Trigonal KZnLaH6 from first principles

KZnLaH6 was built from KMgLuH6 (P3m1; itself made from Ba2MgH6 by substitution) by replacing Mg by Zn, then replacing Lu by La.

Structure relaxed by PBEsol in our DFT code. Also run on that structure: the hybrid HSE06@PBE (GPAW). Relaxed separately: the machine-learned potential MACE-MPA-0 and r2SCAN (our DFT code).

Computing times, on virtual CPUs of a shared Intel Xeon (Granite Rapids) server
Method | k-points | One run
PBEsol (our DFT code) | 6×6×6 | 22 s on 1 CPU
r2SCAN (our DFT code) | 6×6×6 | 41 s on 1 CPU
HSE06@PBE (GPAW) | 3×3×4 | not given
MACE-MPA-0 | n/a | under 1 s on 1 CPU
One run is the wall time to compute the 9-atom cell from scratch, at fixed geometry with those k-points, plus any analysis of its bands, orbitals and charges, which differs between methods.

The crystal is trigonal (P3m1). Its primitive cell in extended XYZ format, in Å:
9
Lattice="5.1751 0 0 -2.5875 4.4817 0 0 0 4.1888" pbc="T T T"
H 2.588 3.023 3.207
H 3.911 0.73 3.207
H 1.264 0.73 3.207
H 0 1.61 0.939
H -1.193 3.677 0.939
H 1.193 3.677 0.939
Zn 0 0 0.048
K 2.588 1.494 1.132
La 0 2.988 3.136

Zn has 6 H at 1.79 to 1.84 Å.

Band gap (eV): PBEsol gives 1.34, HSE06@PBE gives 2.86, r2SCAN gives 1.91
Formation energy (eV/atom): PBEsol gives −0.300, MACE-MPA-0 gives −0.316, r2SCAN gives −0.335
Volume per atom (Å³): PBEsol gives 10.79, MACE-MPA-0 gives 11.22, r2SCAN gives 11.21
Bulk modulus (GPa): MACE-MPA-0 gives 47
Harmonic-mean electron mass (m_e): PBEsol gives 0.522
Harmonic-mean hole mass (m_e): PBEsol gives 0.51
Highest TO phonon at Γ (cm⁻¹): PBEsol gives 1305, MACE-MPA-0 gives 1291

In PBEsol the gap is indirect; the valence edge is mainly H s and La f; the conduction edge is mainly Zn s and La f.

At 0 K, PBEsol finds no imaginary vibration at the zone centre.